Computed properties of CsAgH2I4 (I422)

This crystal was modelled from CsKH2Cl4 (I422) by replacing Cl by I, then replacing K by Ag.

How was it computed?
The geometry is from r2SCAN (our DFT code, 500 eV cutoff) under symmetry constraints. Values from the hybrid HSE06 (VASP), PBEsol (our DFT code) and the machine-learned potential PET-MAD-S 1.6 follow a separate relaxation.

Computing times, on virtual CPUs of a shared AMD EPYC server
Method | k-points | One run
r2SCAN (our DFT code) | 5×5×5 | 82 s on 1 CPU
PBEsol (our DFT code) | 5×5×5 | 46 s on 1 CPU
MS0 (VASP) | 5×5×5 | not given
r2SCAN+D4 (VASP) | 5×5×5 | not given
TPSSh (VASP) | 2×2×2 | not given
HSE06 (VASP) | 2×2×2 | not given
PET-MAD-S 1.6 | n/a | under 1 s on 1 CPU
One run is the wall time to compute the 8-atom cell from scratch, at fixed geometry with those k-points, plus any analysis of its bands, orbitals and charges, which differs between methods. Semilocal runs correct the energies, forces and stresses of TPSSh (VASP) and HSE06 (VASP) for a coarse k-mesh, and a single run's time leaves them out.

A machine-learned potential finds that this structure, once disturbed, distorts and gains at least 151 meV per atom. Spin-orbit coupling is left out of the properties listed below, though the crystal holds I. The formation energy's elemental references include the I2 molecule. The HSE06 k-mesh is coarse, which can put its gap about 0.05 eV off.

Where are the atoms?
The crystal is tetragonal, I422 (No. 97), with a = 8.078 Å, c = 8.447 Å. Its sites are H 4d (0, 1/2, 1/4); I 8j (0.333, 0.167, 1/4); Ag 2b (0, 0, 1/2); Cs 2a (0, 0, 0).

What does the calculation predict?
Property | r2SCAN | HSE06 | PBEsol | PET-MAD-S 1.6
Band gap (eV) | 1.44 | 1.92 | 0.87 | n/a
Formation energy (eV/atom) | −0.484 | −0.423 | −0.436 | −0.486
Volume per atom (Å³) | 34.45 | 35.53 | 32.07 | 33.70
Harmonic-mean electron mass (m_e) | 0.285 | 0.302 | 0.201 | n/a
Long-wavelength refractive index | 2.09 | n/a | n/a | n/a
Highest TO phonon at Γ (cm⁻¹) | 691 | 653 | 833 | 778

In r2SCAN the gap is direct; the valence edge is mainly I p; the conduction edge is mainly Ag s.

What is known of its stability?
At 0 K, r2SCAN finds it unstable, with imaginary vibration at the zone centre (down to 68i cm⁻¹).